Relaxed structures: CrTi2ZrN4

In CrTi2ZrN4, every Cr atom was replaced by V or W. Each began in the structure of CrTi2ZrN4, and the atoms and the lattice relaxed within its symmetry.

WTi2ZrN4 (P2/m), held on the lattice of CrTi2ZrN4, relaxed in PBEsol (VASP):
{"group": "P2/m", "cell": {"a": 5.178, "b": 3.043, "c": 5.254, "beta": 109.61}, "sites": [["N", "2m", 0.2487, 0, 0.7642], ["N", "2n", 0.24, 0.5, 0.2313], ["Ti", "1a", 0, 0, 0], ["Ti", "1e", 0.5, 0.5, 0], ["W", "1f", 0, 0.5, 0.5], ["Zr", "1g", 0.5, 0, 0.5]]}
